Relaxed structures from a DFT study of interstitial W in C (Fd-3m)

They can include metastable forms and reference structures, such as a clean host or a free molecule. Learned potentials proposed many of the starting structures, and made any amorphous part.

A periodic cell (C280W, charge -2, net moment 2 μB), relaxed in r2SCAN with forces of up to 0.29 eV/Å left:
281
Lattice="0 -7.1195 10.6792 -7.1195 -10.6792 0 10.6792 0 -7.1195" pbc="T T T"
C 4.014 -10.243 -6.671
C 9.346 -1.367 -6.7
C 3.128 -9.365 -5.781
C 4.883 -7.563 -5.753
C 6.667 -5.783 -5.77
C 8.453 -4.004 -5.782
C 8.466 -0.5 -5.831
C 2.251 -10.308 -4.939
C 5.785 -6.667 -4.878
C 7.564 -4.89 -4.889
C 5.799 -3.099 -4.898
C 9.346 -3.117 -4.896
C 7.565 -1.351 -4.911
C 4.029 -8.478 -4.834
C 1.209 -9.56 -4.256
C 3.134 -11.149 -4.009
C 4.929 -9.376 -3.991
C 6.681 -7.563 -3.996
W 1.336 -7.521 -4.003
C 4.921 -5.757 -3.992
C 6.685 -3.993 -4
C 4.898 -2.215 -4.006
C 8.458 -2.227 -4.009
C 6.645 -0.474 -4.019
C 3.348 -7.675 -3.752
C 0.424 -10.258 -3.178
C 2.232 -12.02 -3.121
C 4.041 -10.281 -3.099
C 5.807 -8.457 -3.098
C 7.569 -6.669 -3.11
C 4.088 -6.636 -3.06
C 5.803 -4.876 -3.108
C 2.25 -4.804 -3.09
C 4.023 -3.085 -3.114
C 7.572 -3.109 -3.115
C 5.776 -1.34 -3.123
C 2.549 -8.404 -2.781
C -0.429 -9.331 -2.254
C 3.117 -12.909 -2.225
C 4.915 -11.151 -2.22
C -2.224 -11.12 -2.229
C 1.34 -11.124 -2.244
C 4.956 -7.549 -2.173
C 3.137 -5.753 -2.203
C 6.689 -5.775 -2.215
C -0.548 -5.7 -2.153
C 1.334 -3.972 -2.21
C 4.907 -3.988 -2.22
C 8.459 -4.001 -2.223
C 3.118 -2.211 -2.222
C 6.677 -2.221 -2.227
C 3.208 -9.458 -2.134
C 1.586 -7.668 -1.987
C 2.229 -13.796 -1.334
C 0.449 -12.009 -1.344
C 4.011 -12.03 -1.328
C 2.242 -10.277 -1.307
C -1.323 -10.224 -1.346
C 5.791 -10.238 -1.326
C -3.145 -8.453 -1.312
C 0.5 -8.469 -1.309
C 4.071 -8.47 -1.269
C 7.568 -8.451 -1.332
C -1.385 -6.658 -1.289
C 5.819 -6.669 -1.305
C 2.277 -6.631 -1.256
C 0.437 -4.874 -1.323
C 4.019 -4.875 -1.325
C 7.574 -4.89 -1.332
C 2.224 -3.097 -1.325
C 5.792 -3.107 -1.333
C 4.008 -1.326 -1.333
C 3.116 -14.688 -0.445
C 1.337 -12.905 -0.447
C 4.893 -12.914 -0.442
C 3.118 -11.152 -0.425
C -4.002 -11.121 -0.443
C -0.441 -11.121 -0.45
C 1.344 -9.373 -0.417
C -2.224 -9.34 -0.446
C 4.928 -9.348 -0.411
C -4.026 -7.567 -0.424
C -0.435 -7.556 -0.447
C 6.693 -7.562 -0.43
C 3.164 -7.546 -0.39
C -2.259 -5.784 -0.415
C 1.34 -5.761 -0.429
C 4.909 -5.776 -0.433
C 8.46 -5.785 -0.445
C -0.448 -3.996 -0.439
C 3.116 -3.991 -0.442
C 6.68 -4.001 -0.444
C 1.337 -2.218 -0.44
C 4.897 -2.219 -0.445
C 0.449 -13.795 0.443
C 4.005 -13.802 0.448
C -1.332 -12.011 0.441
C 5.776 -12.016 0.446
C -3.111 -10.232 0.446
C -1.33 -8.451 0.441
C 0.447 -6.665 0.444
C 7.575 -6.681 0.446
C 5.789 -4.892 0.445
C 9.348 -4.899 0.443
C 0.444 -3.113 0.448
C 4.003 -3.11 0.442
C 2.229 -1.334 0.448
C 2.228 -12.03 0.457
C 0.451 -10.249 0.456
C 4.011 -10.24 0.455
C -4.908 -8.454 0.465
C 2.239 -8.45 0.457
C 5.801 -8.456 0.464
C -3.135 -6.671 0.466
C 4.031 -6.669 0.473
C -1.343 -4.892 0.452
C 2.222 -4.88 0.451
C 1.336 -14.691 1.331
C -4.002 -12.903 1.334
C -0.447 -12.907 1.33
C 3.114 -12.916 1.341
C -5.774 -11.132 1.338
C -2.223 -11.124 1.333
C 1.334 -11.135 1.341
C 4.891 -11.13 1.338
C -4.002 -9.346 1.342
C -0.444 -9.345 1.333
C 3.117 -9.339 1.334
C 6.674 -9.349 1.334
C -2.227 -7.563 1.338
C 1.334 -7.558 1.331
C 4.906 -7.562 1.345
C 8.46 -7.583 1.319
C -0.448 -5.782 1.335
C 3.111 -5.777 1.335
C 6.677 -5.792 1.327
C 10.238 -5.794 1.328
C 1.335 -3.999 1.337
C 4.885 -4.003 1.323
C -0.441 -2.234 1.33
C 4.012 -15.58 2.221
C -1.351 -13.802 2.205
C 2.229 -13.806 2.226
C -6.664 -12.028 2.224
C -3.11 -12.019 2.225
C 0.446 -12.026 2.229
C 4.003 -12.015 2.224
C -4.876 -10.251 2.233
C -1.335 -10.235 2.223
C 2.225 -10.221 2.211
C 5.78 -10.239 2.225
C -3.112 -8.454 2.229
C 4.006 -8.453 2.225
C 7.566 -8.479 2.207
C 0.443 -8.444 2.215
C -1.337 -6.67 2.225
C 2.22 -6.671 2.219
C 5.784 -6.684 2.218
C 9.348 -6.708 2.196
C 0.442 -4.892 2.223
C 3.989 -4.895 2.212
C 7.562 -4.912 2.206
C 2.222 -3.116 2.222
C -0.481 -14.696 3.077
C 3.126 -14.697 3.106
C -5.78 -12.912 3.113
C -2.228 -12.91 3.108
C 1.336 -12.922 3.116
C 4.897 -12.908 3.115
C -3.994 -11.135 3.116
C -0.446 -11.126 3.111
C 3.11 -11.098 3.088
C 6.669 -11.127 3.115
C 8.457 -9.362 3.101
C -2.224 -9.345 3.115
C 1.328 -9.328 3.097
C 4.89 -9.347 3.111
C -0.449 -7.56 3.11
C 3.105 -7.563 3.107
C 6.67 -7.601 3.081
C -2.224 -5.781 3.117
C 1.329 -5.783 3.11
C 4.864 -5.79 3.088
C 8.466 -5.84 3.059
C -0.445 -4.005 3.114
C 3.103 -4.005 3.105
C 2.255 -15.631 3.938
C 7.545 -6.744 3.94
C -1.391 -15.591 3.963
C 0.417 -13.853 3.971
C -3.133 -13.8 3.991
C 4.013 -13.791 4.005
C -4.886 -12.03 4.005
C -1.333 -12.024 4.003
C 2.233 -11.969 3.96
C 5.786 -12.01 4.008
C -3.109 -10.239 4.006
C 0.44 -10.207 3.979
C 4.003 -10.225 3.998
C 7.564 -10.241 3.999
C 5.778 -8.468 3.994
C -1.338 -8.448 4.001
C 2.217 -8.449 3.994
C 0.441 -6.672 3.999
C 3.986 -6.682 3.993
C -1.334 -4.892 4.005
C 2.216 -4.897 3.999
C 0.445 -3.119 4.004
C 1.206 -14.943 4.657
C -0.577 -16.554 4.801
C 3.191 -12.803 4.826
C -2.265 -14.688 4.87
C -4.012 -12.91 4.889
C -0.451 -12.921 4.901
C -2.229 -11.126 4.893
C 1.317 -11.072 4.856
C 4.919 -11.094 4.895
C -3.994 -9.347 4.901
C -0.453 -9.333 4.885
C 3.105 -9.338 4.887
C 6.679 -9.347 4.887
C -2.224 -7.56 4.894
C 1.328 -7.562 4.888
C 4.863 -7.587 4.885
C -0.446 -5.784 4.892
C 3.1 -5.789 4.888
C 1.331 -4.008 4.892
C 0.47 -15.9 5.451
C 2.267 -13.319 5.707
C -3.137 -15.581 5.777
C -4.9 -13.8 5.784
C -1.426 -13.776 5.762
C -3.142 -12.001 5.783
C 4.055 -11.959 5.78
C 0.416 -11.926 5.761
C -1.351 -10.22 5.78
C 2.223 -10.211 5.776
C 3.989 -8.461 5.777
C 0.44 -8.45 5.778
C -1.333 -6.673 5.782
C 2.216 -6.677 5.779
C 5.729 -6.712 5.766
C 0.444 -4.897 5.782
C 1.459 -12.586 6.547
C -2.265 -16.485 6.672
C -4.018 -14.689 6.674
C -2.282 -12.873 6.664
C -4.017 -11.12 6.673
C -0.476 -11.09 6.672
C 3.148 -11.069 6.686
C -2.232 -9.339 6.668
C 1.329 -9.335 6.671
C -0.446 -7.565 6.669
C 3.101 -7.57 6.673
C 1.331 -5.788 6.672
C -0.747 -14.555 6.8
C -3.134 -17.364 7.563
C -4.9 -15.578 7.565
C -1.421 -15.592 7.582
C -3.144 -13.79 7.57
C -0.035 -13.736 7.636
C -1.393 -11.963 7.571
C -3.133 -10.226 7.562
C 0.437 -10.22 7.563
C -1.337 -8.46 7.554
C 2.219 -8.452 7.563
C 0.445 -6.678 7.56
C -4.018 -16.469 8.46
C -5.785 -14.691 8.454
C -2.281 -14.692 8.489
C -4.02 -12.905 8.458
C -2.259 -11.101 8.451
C -0.448 -9.342 8.451
C 1.333 -7.566 8.454
C -4.898 -17.356 9.348
C -4.901 -13.795 9.349
C -3.132 -12.012 9.348
C -1.343 -10.236 9.337
C 0.446 -8.456 9.343
C -5.785 -16.469 10.24
C -0.441 -7.577 10.227

A periodic cell (C280W, charge +1, net moment 1 μB), relaxed in r2SCAN with forces of up to 0.26 eV/Å left:
281
Lattice="0 -7.1195 10.6792 -7.1195 -10.6792 0 10.6792 0 -7.1195" pbc="T T T"
C 4.01 -10.236 -6.67
C 9.347 -1.319 -6.65
C 3.126 -9.35 -5.78
C 4.89 -7.569 -5.768
C 6.668 -5.783 -5.769
C 8.451 -3.998 -5.77
C 8.463 -0.44 -5.769
C 2.243 -10.243 -4.884
C 4.009 -8.461 -4.884
C 5.782 -6.678 -4.883
C 7.562 -4.893 -4.885
C 5.782 -3.111 -4.883
C 9.346 -3.112 -4.886
C 7.568 -1.333 -4.885
C 3.128 -11.131 -3.999
C 1.36 -9.362 -4.006
C 4.902 -9.353 -3.998
C 3.119 -7.567 -4
C 6.676 -7.569 -3.999
C 4.894 -5.785 -3.998
C 6.674 -4.004 -3.998
C 4.895 -2.222 -3.999
C 8.457 -2.224 -3.998
C 6.677 -0.445 -4.001
C 2.231 -12.015 -3.112
C 0.45 -10.236 -3.116
C 4.017 -10.241 -3.106
C 2.23 -8.457 -3.114
C 5.79 -8.465 -3.107
C 0.461 -6.66 -3.13
C 4.007 -6.676 -3.111
C 7.564 -6.678 -3.113
C 2.232 -4.888 -3.111
C 5.785 -4.896 -3.112
C 4.008 -3.112 -3.111
C 7.567 -3.115 -3.112
C 5.787 -1.334 -3.112
C 3.12 -12.906 -2.225
C -2.222 -11.124 -2.225
C 1.338 -11.124 -2.225
C 4.91 -11.137 -2.21
C -0.445 -9.341 -2.228
C 3.118 -9.344 -2.221
C 1.334 -7.56 -2.227
C 4.895 -7.568 -2.222
C 3.117 -5.783 -2.224
C 6.676 -5.787 -2.225
C -0.395 -5.732 -2.166
C 1.355 -3.987 -2.217
C 4.897 -4.005 -2.225
C 8.457 -4.007 -2.226
C 3.123 -2.219 -2.223
C 6.678 -2.225 -2.226
C 2.23 -13.796 -1.339
C 0.45 -12.015 -1.34
C 4.007 -12.013 -1.332
C -1.335 -10.235 -1.336
C 2.225 -10.231 -1.337
C 5.751 -10.202 -1.299
C -3.134 -8.495 -1.288
C 7.562 -8.456 -1.33
C 0.44 -8.446 -1.341
C 3.99 -8.442 -1.329
C -1.352 -6.656 -1.31
C 2.222 -6.666 -1.334
C 5.785 -6.677 -1.337
C 0.484 -4.871 -1.289
C 4.008 -4.895 -1.337
C 7.568 -4.899 -1.34
C 2.237 -3.107 -1.331
C 5.79 -3.117 -1.34
C 4.011 -1.335 -1.335
C 1.343 -12.906 -0.454
C -0.439 -11.124 -0.454
C 1.333 -9.338 -0.451
C 4.896 -5.789 -0.452
C 6.681 -4.01 -0.456
C 4.902 -2.227 -0.453
C 3.117 -14.687 -0.449
C 4.892 -12.887 -0.436
C -4.002 -11.13 -0.443
C 3.114 -11.119 -0.445
C -2.229 -9.362 -0.427
C 4.862 -9.315 -0.434
C -4.025 -7.572 -0.412
C -0.449 -7.558 -0.444
C 3.105 -7.558 -0.449
C 6.671 -7.563 -0.443
C -2.237 -5.772 -0.422
C 1.35 -5.776 -0.427
C 8.457 -5.788 -0.45
C -0.439 -3.984 -0.413
C 3.122 -4.005 -0.447
C 1.339 -2.223 -0.441
C 0.457 -13.8 0.429
C 4.005 -13.797 0.445
C -1.326 -12.018 0.432
C 2.232 -12.013 0.435
C 0.449 -10.23 0.433
C -1.338 -8.452 0.445
C 2.215 -8.447 0.445
C 0.443 -6.668 0.45
C 4 -6.677 0.436
C 7.567 -6.677 0.442
C 2.235 -4.896 0.449
C 5.791 -4.904 0.43
C 9.349 -4.9 0.438
C 4.013 -3.121 0.434
C 2.229 -1.339 0.443
C -3.113 -10.246 0.452
C 3.978 -10.221 0.463
C -4.901 -8.462 0.463
C 5.771 -8.435 0.458
C -3.124 -6.672 0.461
C -1.336 -4.885 0.463
C 0.451 -3.108 0.459
C 5.674 -11.988 0.563
C 1.346 -14.691 1.321
C -3.999 -12.913 1.321
C -0.427 -12.911 1.308
C 3.117 -12.904 1.333
C -5.781 -11.128 1.333
C -2.217 -11.132 1.324
C 1.348 -11.122 1.315
C -4.005 -9.35 1.339
C -0.442 -9.34 1.324
C 3.099 -9.335 1.341
C -2.227 -7.56 1.336
C 1.328 -7.562 1.335
C 4.886 -7.562 1.332
C 8.452 -7.559 1.344
C -0.447 -5.781 1.341
C 3.118 -5.796 1.321
C 6.679 -5.793 1.323
C 10.231 -5.791 1.336
C 1.338 -4.006 1.333
C 4.905 -4.02 1.31
C -0.444 -2.219 1.344
C 4.824 -11.107 1.407
C 6.657 -9.277 1.407
C 3.998 -15.583 2.23
C -1.314 -13.813 2.184
C 2.242 -13.8 2.207
C -6.672 -12.019 2.222
C -3.103 -12.026 2.2
C 0.477 -12.017 2.185
C -4.891 -10.241 2.221
C -1.323 -10.233 2.202
C 2.217 -10.23 2.227
C -3.113 -8.45 2.219
C 0.441 -8.453 2.223
C 3.996 -8.45 2.23
C -1.337 -6.673 2.228
C 2.223 -6.677 2.221
C 5.785 -6.687 2.212
C 9.347 -6.676 2.228
C 0.446 -4.894 2.226
C 4.011 -4.925 2.19
C 7.578 -4.907 2.205
C 2.228 -3.128 2.206
C 3.965 -12.009 2.268
C 5.762 -10.213 2.267
C 7.56 -8.418 2.267
C 1.342 -16.469 3.113
C -0.424 -14.704 3.077
C 3.118 -14.69 3.116
C -5.791 -12.911 3.094
C -2.198 -12.931 3.051
C 1.369 -12.909 3.079
C -3.999 -11.131 3.091
C -0.399 -11.127 3.055
C 3.094 -11.118 3.137
C 6.66 -11.111 3.145
C -2.22 -9.333 3.091
C 1.332 -9.341 3.114
C 4.882 -9.333 3.138
C -0.447 -7.563 3.114
C 3.109 -7.566 3.115
C 6.674 -7.551 3.133
C -2.226 -5.785 3.119
C 1.332 -5.789 3.112
C 4.9 -5.818 3.08
C 3.12 -4.051 3.058
C -0.445 -4.006 3.116
C 4.856 -12.904 3.162
C 8.454 -9.307 3.161
C -1.323 -15.634 3.943
C -3.105 -13.873 3.897
C 0.508 -13.805 3.941
C -1.257 -12.021 3.895
C 2.24 -15.584 4.001
C 3.989 -13.798 4.03
C -4.898 -12.031 3.963
C 2.222 -12.014 4.01
C 5.771 -12.011 4.03
C -3.098 -10.228 3.961
C 0.45 -10.236 3.994
C 3.995 -10.228 4.021
C 7.56 -10.222 4.029
C -1.336 -8.453 3.999
C 2.221 -8.454 4.005
C 5.781 -8.448 4.019
C 0.443 -6.676 4.002
C 4.005 -6.683 3.998
C 7.573 -6.677 4.011
C -1.335 -4.897 4.004
C 2.228 -4.904 3.992
C 0.446 -3.116 4
C -4.003 -12.992 4.728
C -2.138 -11.124 4.728
C -2.202 -14.758 4.794
C -0.37 -12.926 4.794
C -0.432 -16.485 4.882
C 1.363 -14.695 4.878
C 3.109 -12.905 4.908
C 1.336 -11.121 4.894
C 4.888 -11.119 4.911
C -3.994 -9.358 4.909
C -0.447 -9.342 4.889
C 3.112 -9.34 4.901
C 6.671 -9.338 4.911
C -2.226 -7.567 4.895
C 1.332 -7.565 4.892
C 4.893 -7.565 4.899
C -0.447 -5.787 4.892
C 3.112 -5.792 4.887
C 1.334 -4.007 4.888
C -2.933 -12.195 5.311
C -1.144 -13.983 5.5
C -3.11 -15.59 5.775
C 0.493 -15.617 5.768
C -4.886 -13.794 5.769
C 2.231 -13.798 5.787
C 0.458 -12.016 5.779
C 4.002 -12.013 5.795
C -1.338 -10.241 5.771
C 2.228 -10.228 5.789
C 0.446 -8.452 5.783
C 4.004 -8.452 5.79
C -1.336 -6.679 5.783
C 2.22 -6.68 5.783
C 5.789 -6.681 5.782
C 0.442 -4.901 5.781
C -3.303 -11.829 6.503
C -0.386 -14.739 6.614
C -2.227 -16.473 6.667
C -4.074 -14.739 6.684
C 1.345 -12.898 6.67
C -0.393 -11.053 6.687
C 3.117 -11.119 6.679
C -2.245 -9.34 6.687
C 1.357 -9.318 6.678
C -0.453 -7.571 6.676
C 3.118 -7.56 6.676
C 1.309 -5.81 6.675
W -2.032 -13.093 6.876
C -4.189 -10.942 6.917
C -1.346 -15.589 7.548
C -3.115 -17.357 7.566
C -4.945 -15.622 7.565
C 0.491 -10.182 7.568
C -1.338 -8.453 7.571
C 2.237 -8.441 7.567
C 0.432 -6.689 7.565
C -3.143 -10.126 7.683
C -3.397 -13.977 7.77
C -1.155 -11.731 7.771
C -4.018 -16.483 8.462
C -5.807 -14.695 8.468
C -2.275 -14.734 8.513
C -0.438 -9.32 8.472
C 1.335 -7.564 8.459
C -4.105 -12.911 8.553
C -2.22 -11.024 8.553
C -4.898 -17.363 9.351
C -4.956 -13.798 9.417
C -3.129 -12.001 9.383
C -1.333 -10.173 9.418
C 0.45 -8.445 9.354
C -5.785 -16.468 10.24
C -0.442 -7.559 10.244

A periodic cell (C128W, charge +2), relaxed in HSE06:
129
Lattice="7.1195 -7.1195 0 7.1195 0 7.1195 0 -7.1195 7.1195" pbc="T T T"
C 6.7 -5.758 1.329
C 4.913 -3.993 1.313
C 3.133 -2.214 1.31
C 1.37 -0.423 1.32
C 7.613 -8.42 2.239
C 4.017 -4.869 2.219
C 2.236 -3.1 2.197
C 5.812 -6.619 2.268
C 6.705 -7.545 3.125
C 4.912 -5.768 3.11
C 8.482 -5.783 3.106
C 3.126 -4.013 3.067
C 6.703 -4.004 3.084
C 1.354 -2.212 3.097
C 4.924 -2.232 3.057
C 3.139 -0.444 3.092
C 4.019 -3.168 3.904
C 7.572 -10.217 3.985
C 9.364 -8.459 3.971
C 5.802 -8.439 4
C 4.018 -6.661 3.997
C 7.603 -6.677 4.004
C 2.232 -4.881 3.985
C 5.813 -4.926 3.958
C 3.121 -2.31 4.746
C 4.923 -4.057 4.8
C 6.753 -2.23 4.8
C 4.985 -0.445 4.777
C 6.69 -9.332 4.883
C 4.91 -7.553 4.882
C 8.493 -7.572 4.9
C 3.124 -5.775 4.876
C 6.708 -5.798 4.874
C 10.267 -5.792 4.9
C 1.336 -3.994 4.87
C 8.496 -4.007 4.873
C 4.212 -1.591 5.375
C 5.984 -3.295 5.502
C 9.346 -10.23 5.75
C 7.571 -12.001 5.765
C 5.799 -10.222 5.77
C 4.021 -8.443 5.769
C 7.579 -8.444 5.775
C 2.238 -6.662 5.768
C 5.802 -6.671 5.766
C 9.348 -6.65 5.802
C 4.018 -4.896 5.762
C 7.622 -4.924 5.756
C 10.99 -8.283 6.551
C 4.904 -5.785 6.648
C 6.755 -4.056 6.598
C 8.485 -2.206 6.648
C 6.689 -11.111 6.657
C 4.911 -9.333 6.657
C 8.462 -9.323 6.664
C 3.132 -7.553 6.654
C 6.687 -7.554 6.66
C 1.349 -5.77 6.655
C 8.469 -5.769 6.664
C 12.019 -5.761 6.673
C 3.05 -4.049 6.653
C 10.252 -3.989 6.661
C 6.75 -0.356 6.662
C 10.102 -7.375 6.888
W 5.187 -2.468 6.937
C 7.618 -13.741 7.549
C 9.319 -12.037 7.546
C 4.022 -10.222 7.545
C 7.576 -10.226 7.548
C 2.247 -8.439 7.545
C 5.799 -8.445 7.545
C 4.017 -6.668 7.544
C 5.789 -4.902 7.525
C 7.6 -3.088 7.526
C 5.804 -11.998 7.55
C 7.562 -6.656 7.555
C 9.352 -4.865 7.556
C 10.824 -10.359 7.689
C 9.261 -8.435 7.651
C 13.088 -8.13 7.726
C 11.124 -6.553 7.663
C 8.456 -11.12 8.447
C 6.691 -9.334 8.432
C 4.911 -7.555 8.429
C 3.122 -5.786 8.436
C 6.681 -5.766 8.436
C 8.462 -3.983 8.435
C 10.149 -9.341 8.525
C 8.419 -7.536 8.485
C 12.038 -7.455 8.528
C 10.236 -5.714 8.492
C 4.875 -4.027 8.467
C 6.741 -2.166 8.481
C 9.369 -13.788 9.332
C 7.584 -12.007 9.332
C 11.113 -12.024 9.347
C 5.809 -10.233 9.307
C 12.904 -10.203 9.348
C 4.025 -8.449 9.313
C 7.565 -8.442 9.337
C 5.795 -6.661 9.318
C 7.568 -4.873 9.325
C 9.314 -10.231 9.383
C 11.131 -8.436 9.355
C 9.342 -6.645 9.354
C 10.242 -11.121 10.24
C 8.466 -9.334 10.229
C 12.022 -9.324 10.235
C 6.703 -7.55 10.194
C 10.241 -7.543 10.235
C 4.91 -5.777 10.217
C 8.457 -5.763 10.228
C 6.685 -3.989 10.217
C 5.852 -8.454 11.037
C 11.147 -13.796 11.1
C 9.374 -12.023 11.12
C 12.91 -11.998 11.106
C 7.621 -10.234 11.077
C 11.136 -10.225 11.119
C 9.357 -8.442 11.116
C 7.572 -6.66 11.107
C 12.029 -11.112 12.003
C 10.252 -9.331 12.002
C 8.472 -7.547 11.996
C 6.683 -5.767 11.994
C 12.916 -13.78 12.885
C 11.14 -12.002 12.896
C 9.369 -10.225 12.885
C 7.592 -8.443 12.883

A periodic cell (C128W, charge +1, net moment 1 μB), relaxed in HSE06:
129
Lattice="7.1195 -7.1195 0 7.1195 0 7.1195 0 -7.1195 7.1195" pbc="T T T"
C 6.699 -5.763 1.328
C 4.913 -3.998 1.31
C 3.132 -2.215 1.308
C 1.367 -0.428 1.321
C 7.615 -8.432 2.245
C 4.016 -4.872 2.217
C 2.236 -3.102 2.197
C 5.809 -6.626 2.266
C 4.928 -2.233 3.048
C 6.706 -7.548 3.128
C 4.914 -5.771 3.109
C 8.482 -5.784 3.106
C 3.128 -4.014 3.065
C 6.704 -4.005 3.082
C 1.356 -2.211 3.099
C 3.138 -0.442 3.085
C 4.02 -3.167 3.897
C 7.577 -10.218 3.99
C 9.362 -8.459 3.963
C 5.803 -8.441 4.004
C 4.019 -6.661 3.999
C 7.601 -6.676 4.006
C 2.236 -4.88 3.988
C 5.811 -4.925 3.957
C 3.128 -2.297 4.726
C 4.985 -0.441 4.734
C 4.925 -4.054 4.798
C 6.753 -2.231 4.795
C 6.693 -9.333 4.887
C 4.911 -7.554 4.885
C 8.493 -7.57 4.9
C 3.127 -5.773 4.879
C 6.705 -5.794 4.877
C 10.267 -5.796 4.899
C 1.345 -3.99 4.878
C 8.492 -4.006 4.875
C 4.199 -1.53 5.313
C 5.977 -3.282 5.499
C 7.576 -12.002 5.768
C 5.801 -10.225 5.772
C 9.365 -10.22 5.756
C 4.021 -8.444 5.771
C 7.583 -8.444 5.777
C 2.239 -6.662 5.77
C 5.802 -6.669 5.769
C 9.342 -6.645 5.808
C 4.021 -4.892 5.766
C 7.61 -4.913 5.764
C 10.974 -8.264 6.504
C 6.736 -4.038 6.606
C 6.692 -11.114 6.658
C 4.913 -9.334 6.657
C 8.471 -9.318 6.667
C 3.132 -7.553 6.656
C 6.689 -7.553 6.662
C 1.351 -5.772 6.66
C 4.906 -5.781 6.651
C 8.461 -5.763 6.665
C 12.015 -5.773 6.67
C 3.069 -4.039 6.668
C 10.25 -3.992 6.661
C 8.479 -2.208 6.651
C 6.739 -0.371 6.669
C 10.083 -7.375 6.897
W 5.115 -2.403 6.867
C 7.614 -13.748 7.547
C 5.803 -12.005 7.547
C 9.326 -12.035 7.547
C 4.022 -10.225 7.544
C 7.582 -10.226 7.547
C 2.245 -8.441 7.545
C 5.801 -8.445 7.544
C 4.018 -6.668 7.545
C 5.781 -4.892 7.534
C 7.589 -3.085 7.533
C 7.561 -6.654 7.558
C 9.349 -4.864 7.559
C 10.872 -10.393 7.738
C 9.265 -8.423 7.654
C 11.114 -6.564 7.659
C 13.102 -8.168 7.753
C 8.461 -11.12 8.447
C 6.695 -9.335 8.429
C 4.912 -7.555 8.428
C 3.125 -5.788 8.441
C 6.679 -5.761 8.436
C 8.458 -3.981 8.435
C 10.166 -9.344 8.525
C 8.418 -7.539 8.49
C 12.036 -7.469 8.528
C 10.236 -5.717 8.493
C 4.862 -4.039 8.49
C 6.739 -2.166 8.494
C 9.367 -13.79 9.329
C 7.585 -12.008 9.33
C 5.811 -10.235 9.302
C 4.026 -8.45 9.308
C 7.569 -8.441 9.336
C 5.797 -6.66 9.317
C 7.567 -4.872 9.328
C 11.127 -12.036 9.362
C 9.322 -10.23 9.382
C 12.902 -10.207 9.35
C 11.131 -8.438 9.361
C 9.341 -6.646 9.358
C 10.245 -11.126 10.245
C 8.47 -9.337 10.227
C 12.024 -9.327 10.24
C 6.71 -7.551 10.187
C 10.242 -7.544 10.238
C 4.908 -5.779 10.22
C 8.458 -5.762 10.231
C 6.684 -3.988 10.222
C 5.859 -8.448 11.019
C 11.153 -13.79 11.085
C 9.372 -12.024 11.123
C 12.912 -12.002 11.111
C 7.623 -10.232 11.074
C 11.137 -10.227 11.123
C 9.357 -8.443 11.118
C 7.574 -6.661 11.108
C 12.03 -11.115 12.006
C 10.252 -9.333 12.005
C 8.471 -7.549 11.999
C 6.684 -5.771 11.999
C 12.911 -13.794 12.88
C 11.14 -12.007 12.897
C 9.366 -10.226 12.888
C 7.589 -8.447 12.884
